Relaxed structures: Cu2GaAlO4

The amount of Cd in Cu2GaAlO4 was varied, by putting it in place of one Al atom in cells of 48 and 32 atoms. In each cell the atoms and the lattice relaxed.

Cd substituting for Al in Cu2GaAlO4 (P-6m2), 16.7% Cd, spin-polarized, relaxed in PBE (VASP):
{"group": "P31m", "cell": {"a": 5.194, "c": 22.987}, "sites": [["Al", "1a", 0, 0, 0.1239], ["Al", "2b", "1/3", "2/3", 0.1247], ["Al", "2b", "1/3", "2/3", 0.8769], ["Cd", "1a", 0, 0, 0.8766], ["Cu", "3c", 0, 0.332, 0.4994], ["Cu", "3c", 0, 0.3609, 0.0019], ["Cu", "3c", 0, 0.6371, 0.7518], ["Cu", "3c", 0, 0.6674, 0.247], ["Ga", "1a", 0, 0, 0.3732], ["Ga", "1a", 0, 0, 0.6265], ["Ga", "2b", "1/3", "2/3", 0.3732], ["Ga", "2b", "1/3", "2/3", 0.6251], ["O", "3c", 0, 0.3322, 0.5809], ["O", "3c", 0, 0.3333, 0.4179], ["O", "3c", 0, 0.3339, 0.0836], ["O", "3c", 0, 0.386, 0.9226], ["O", "3c", 0, 0.6133, 0.8311], ["O", "3c", 0, 0.6654, 0.6703], ["O", "3c", 0, 0.6667, 0.3285], ["O", "3c", 0, 0.6672, 0.1653]]}
